Relaxed structures: InAl2As3

In InAl2As3, one Al atom in 12 (site 1 of 2) was replaced by B, Ti or Pb. All runs used one cell of 36 atoms, in which the atoms and the lattice relaxed.

InAl2As3 (Cc), relaxed in r2SCAN:
{"group": "Cc", "cell": {"a": 7.116, "b": 12.345, "c": 7.106, "beta": 109.35}, "sites": [["Al", "4a", 0.4993, 0.2466, 0.9999], ["Al", "4a", 0.4994, 0.0828, 0.5005], ["As", "4a", 0.3631, 0.4075, 0.1101], ["As", "4a", 0.367, 0.2396, 0.6312], ["As", "4a", 0.3924, 0.0822, 0.1329], ["In", "4a", 0.4999, 0.4137, 0.5003]]}

B substituting for Al (site 1 of 2) in InAl2As3 (Cc), 1 in 12, relaxed in r2SCAN:
36
Lattice="1.1847 -6.1186 6.6462 1.1873 6.1183 6.6454 -9.4028 -0.0024 6.6515" pbc="T T T"
As 0.052 1.147 2.544
In -1.136 -1.072 3.293
As -4.822 0.966 5.821
As -1.059 3.189 5.823
As -1.133 -1.135 5.898
Al -2.342 -3.109 6.655
Al -5.892 -1.077 6.714
In -2.341 1.057 6.651
As 1.104 -1.028 9.024
As -2.268 -3.175 9.132
As -5.836 2.911 9.057
As -2.469 5.143 9.106
As -6.089 -1.227 9.195
As -2.256 1.139 9.249
As 1.517 2.948 9.201
Al -3.528 3.099 9.942
Al -3.574 -5.058 10.011
B -7.028 -3.023 9.972
Al 0.04 -3.011 9.994
In -3.558 -1.05 9.993
Al -7.055 0.949 9.963
Al 0.105 1.027 9.954
As -6.983 -2.946 12.137
As -7.147 1.003 12.408
As -0.087 0.994 12.401
As -3.444 3.176 12.409
As -3.482 -1.111 12.604
As -6.989 4.981 12.556
In -8.195 -5.03 13.225
Al -4.73 -3.105 13.227
Al -8.2 -1.054 13.202
Al -1.155 -1.016 13.307
In -4.709 1.089 13.36
Al -8.153 3.013 13.366
As -4.76 1.35 15.976
In -5.848 -1.007 16.603

B substituting for Al (site 1 of 2) in InAl2As3 (Cc), 1 in 12, relaxed in PBEsol:
36
Lattice="1.1809 -6.1055 6.6318 1.183 6.1049 6.6309 -9.3843 -0.0021 6.6394" pbc="T T T"
As 0.05 1.141 2.534
In -1.132 -1.072 3.286
As -4.812 0.961 5.815
As -1.055 3.179 5.817
As -1.135 -1.127 5.885
Al -2.34 -3.102 6.642
In -2.338 1.057 6.64
Al -5.881 -1.078 6.708
As 1.104 -1.029 8.998
As -5.832 2.908 9.034
As -2.266 -3.166 9.117
As -2.461 5.135 9.089
As -6.081 -1.24 9.185
As -2.254 1.129 9.231
As 1.527 2.946 9.188
Al -7.038 0.941 9.939
Al 0.11 1.025 9.927
Al -3.526 3.092 9.914
Al -3.573 -5.047 9.993
B -7.018 -3.019 9.951
Al 0.039 -3.004 9.977
In -3.556 -1.049 9.978
As -6.973 -2.943 12.094
As -7.131 1.004 12.381
As -0.087 0.993 12.371
As -3.442 3.168 12.379
As -6.98 4.978 12.529
As -3.481 -1.101 12.583
In -8.18 -5.013 13.196
Al -4.73 -3.098 13.193
Al -8.181 -1.054 13.168
Al -1.153 -1.013 13.28
In -4.703 1.092 13.337
Al -8.135 3.008 13.347
As -4.762 1.353 15.947
In -5.839 -1.003 16.568

B substituting for Al (site 1 of 2) in InAl2As3 (Cc), 1 in 12, relaxed in HSE06:
36
Lattice="1.1832 -6.1167 6.6524 1.1853 6.1162 6.6515 -9.4047 -0.0021 6.6604" pbc="T T T"
As 0.051 1.145 2.541
In -1.135 -1.071 3.298
As -4.821 0.966 5.829
As -1.06 3.186 5.831
As -1.135 -1.132 5.902
Al -2.344 -3.107 6.663
Al -5.895 -1.077 6.726
In -2.342 1.058 6.659
As 1.105 -1.028 9.032
As -2.271 -3.173 9.142
As -5.841 2.913 9.066
As -2.466 5.141 9.116
As -6.091 -1.235 9.211
As 1.522 2.951 9.214
As -2.261 1.134 9.256
Al -3.58 -5.057 10.022
B -7.032 -3.023 9.984
Al 0.039 -3.01 10.005
In -3.561 -1.052 10.006
Al -7.057 0.947 9.974
Al 0.103 1.028 9.962
Al -3.531 3.098 9.951
As -6.988 -2.949 12.142
As -7.148 1.004 12.422
As -0.088 0.995 12.412
As -3.45 3.175 12.422
As -3.487 -1.106 12.616
As -6.994 4.982 12.566
In -8.198 -5.028 13.239
Al -4.735 -3.104 13.239
Al -8.203 -1.055 13.215
Al -1.159 -1.015 13.321
In -4.712 1.091 13.375
Al -8.154 3.013 13.385
As -4.77 1.352 15.991
In -5.852 -1.006 16.621

Ti substituting for Al (site 1 of 2) in InAl2As3 (Cc), 1 in 12, spin-polarized, relaxed in r2SCAN:
36
Lattice="1.2145 -6.1799 6.7181 1.2268 6.2006 6.735 -9.461 -0.0003 6.6938" pbc="T T T"
As 0.068 1.151 2.62
In -1.156 -1.067 3.355
As -4.817 1.024 5.808
As -1.104 3.228 5.817
As -1.094 -1.143 5.977
Al -2.335 -3.128 6.71
Al -5.894 -1.013 6.691
In -2.336 1.066 6.712
Al 1.2 3.067 6.695
As -2.269 -3.22 9.182
As -5.993 -0.976 9.16
As 1.118 -1.001 9.212
As 1.252 2.95 9.154
As -5.791 2.979 9.214
As -2.41 5.175 9.186
As -2.296 1.144 9.335
Al -3.504 -5.168 10.056
Ti -7.104 -3.045 10.084
Al 0.038 -3.044 10.067
In -3.517 -1.067 10.069
Al 0.025 1.031 10.08
Al -7.058 1.051 10.06
Al -3.488 3.148 10.093
As -7.163 1.032 12.528
As -6.948 -2.929 12.611
As -0.034 1.043 12.551
As -3.417 3.241 12.565
As -3.439 -1.133 12.69
As -7.004 5.058 12.689
In -8.238 -5.107 13.411
Al -8.231 -1.003 13.445
Al -1.108 -1.003 13.431
In -4.676 1.077 13.419
Al -4.647 -3.123 13.466
As -4.613 1.135 16.044
In -5.851 -1.062 16.786

Ti substituting for Al (site 1 of 2) in InAl2As3 (Cc), 1 in 12, spin-polarized, relaxed in PBEsol:
36
Lattice="1.2091 -6.1681 6.7093 1.2087 6.1687 6.7099 -9.4565 0.0006 6.6927" pbc="T T T"
As 0.059 1.136 2.618
In -1.161 -1.074 3.35
As -4.811 1.024 5.797
As -1.113 3.21 5.809
As -1.107 -1.137 5.965
Al -2.338 -3.121 6.703
Al -5.887 -1.008 6.674
In -2.342 1.06 6.703
Al 1.192 3.049 6.676
As -6.009 -1.013 9.136
As 1.262 2.934 9.142
As -2.271 -3.213 9.17
As 1.112 -1.009 9.188
As -5.808 2.96 9.194
As -2.424 5.143 9.162
As -2.311 1.122 9.317
Al -3.498 -5.16 10.042
Al -7.063 1.027 10.048
Ti -7.101 -3.039 10.081
Al 0.033 -3.045 10.052
In -3.535 -1.079 10.057
Al 0.015 1.016 10.057
Al -3.505 3.123 10.067
As -7.169 1.017 12.512
As -0.051 1.023 12.523
As -3.434 3.213 12.534
As -6.969 -2.94 12.577
As -3.462 -1.133 12.673
As -7.016 5.036 12.658
In -8.243 -5.103 13.407
Al -4.664 -3.126 13.44
Al -8.241 -1.01 13.424
Al -1.128 -1.013 13.404
In -4.694 1.07 13.403
As -4.63 1.148 16.028
In -5.863 -1.066 16.753

Ti substituting for Al (site 1 of 2) in InAl2As3 (Cc), 1 in 12, spin-polarized, relaxed in HSE06:
36
Lattice="1.2135 -6.1814 6.7274 1.2255 6.2011 6.7433 -9.4677 -0.0005 6.7054" pbc="T T T"
As 0.066 1.147 2.621
In -1.156 -1.07 3.36
As -4.818 1.026 5.817
As -1.109 3.226 5.825
As -1.098 -1.141 5.981
Al -2.338 -3.128 6.721
Al -5.9 -1.012 6.702
In -2.339 1.066 6.722
Al 1.198 3.067 6.702
As -2.274 -3.219 9.196
As -5.99 -0.969 9.173
As 1.119 -1.002 9.226
As 1.243 2.948 9.162
As -5.798 2.984 9.23
As -2.409 5.174 9.201
As -2.302 1.14 9.344
Al -3.509 -5.171 10.071
Ti -7.109 -3.045 10.098
Al 0.036 -3.047 10.08
In -3.519 -1.069 10.085
Al 0.02 1.03 10.095
Al -7.064 1.052 10.076
Al -3.492 3.147 10.108
As -7.168 1.032 12.548
As -6.955 -2.93 12.638
As -0.033 1.043 12.569
As -3.425 3.239 12.584
As -3.445 -1.131 12.705
As -7.013 5.061 12.705
In -8.244 -5.107 13.433
In -4.682 1.077 13.438
Al -4.651 -3.123 13.488
Al -8.24 -1.003 13.468
Al -1.113 -1.003 13.451
As -4.618 1.121 16.061
In -5.86 -1.065 16.812

Pb substituting for Al (site 1 of 2) in InAl2As3 (Cc), 1 in 12, relaxed in r2SCAN:
36
Lattice="1.2247 -6.2176 6.7733 1.2189 6.2195 6.776 -9.5317 0.0059 6.7529" pbc="T T T"
As 0.05 1.141 2.677
In -1.221 -1.051 3.412
As -4.846 1.052 5.819
As -1.134 3.239 5.84
As -1.105 -1.152 6.039
Al -5.923 -0.993 6.695
Al 1.181 3.065 6.704
In 1.208 -5.189 6.833
Al -2.347 -3.146 6.767
Al 1.219 -0.997 6.844
In -2.361 1.072 6.767
As -5.929 -0.814 9.14
As -2.278 -3.24 9.233
As 1.035 2.986 9.155
As -2.458 5.188 9.239
As 1.115 -0.999 9.306
As -5.827 2.986 9.304
As -2.321 1.149 9.403
Al -3.491 -5.2 10.117
Al 0.029 -3.064 10.137
In -3.509 -1.079 10.134
Al -7.126 1.076 10.142
Pb -7.152 -3.055 10.17
Al -0.01 1.021 10.169
Al -3.518 3.156 10.176
As -7.223 1.023 12.625
As -0.05 1.033 12.651
As -3.448 3.25 12.656
As -3.47 -1.166 12.761
As -7.068 5.07 12.786
As -7.024 -2.977 12.958
Al -1.134 -1.026 13.527
In -4.708 1.059 13.465
Al -4.661 -3.15 13.603
As -4.561 0.969 16.071
In -5.913 -1.107 16.924

Pb substituting for Al (site 1 of 2) in InAl2As3 (Cc), 1 in 12, relaxed in PBEsol:
36
Lattice="1.2206 -6.2065 6.7589 1.2094 6.2116 6.7656 -9.516 0.0122 6.7472" pbc="T T T"
As 0.04 1.137 2.669
In -1.226 -1.045 3.412
As -4.837 1.054 5.815
As -1.137 3.233 5.836
As -1.113 -1.14 6.032
Al -5.913 -0.991 6.686
Al 1.176 3.062 6.696
In 1.201 -5.18 6.818
Al -2.346 -3.14 6.756
Al 1.211 -0.993 6.827
In -2.361 1.076 6.76
As -5.919 -0.808 9.132
As -2.28 -3.226 9.218
As 1.038 2.993 9.151
As -2.462 5.185 9.226
As 1.116 -0.998 9.287
As -5.827 2.985 9.29
As -2.319 1.149 9.387
Al -3.485 -5.185 10.102
Al 0.023 -3.055 10.12
Pb -7.133 -3.044 10.143
In -3.503 -1.072 10.123
Al -7.125 1.079 10.132
Al -0.007 1.019 10.155
Al -3.519 3.154 10.161
As -7.213 1.029 12.61
As -0.056 1.035 12.632
As -3.452 3.245 12.638
As -3.474 -1.154 12.743
As -7.066 5.075 12.771
As -7.025 -2.969 12.912
In -4.707 1.063 13.444
Al -1.138 -1.02 13.505
Al -4.662 -3.141 13.578
As -4.568 0.973 16.045
In -5.909 -1.103 16.902

Pb substituting for Al (site 1 of 2) in InAl2As3 (Cc), 1 in 12, relaxed in HSE06:
36
Lattice="1.2206 -6.2147 6.7779 1.2204 6.2154 6.7786 -9.5406 0.0005 6.7599" pbc="T T T"
As 0.052 1.131 2.677
In -1.223 -1.057 3.41
As -4.847 1.049 5.827
As -1.141 3.232 5.839
As -1.109 -1.151 6.036
Al -5.931 -0.994 6.703
Al 1.176 3.062 6.705
In 1.206 -5.183 6.838
Al -2.354 -3.145 6.769
Al 1.218 -0.999 6.847
In -2.363 1.069 6.769
As -2.284 -3.239 9.24
As -5.927 -0.824 9.153
As 1.027 2.976 9.157
As -2.457 5.182 9.247
As 1.117 -1.001 9.312
As -5.835 2.986 9.313
As -2.326 1.144 9.403
Al -3.501 -5.199 10.128
Al 0.027 -3.068 10.141
In -3.511 -1.081 10.141
Pb -7.172 -3.051 10.179
Al -0.017 1.015 10.177
Al -7.129 1.069 10.152
Al -3.522 3.151 10.184
As -7.226 1.016 12.637
As -0.05 1.031 12.661
As -3.456 3.241 12.665
As -3.478 -1.166 12.765
As -7.079 5.065 12.792
As -7.033 -2.983 12.964
Al -1.141 -1.028 13.536
In -4.714 1.054 13.481
Al -4.671 -3.151 13.615
As -4.572 0.973 16.088
In -5.92 -1.105 16.936
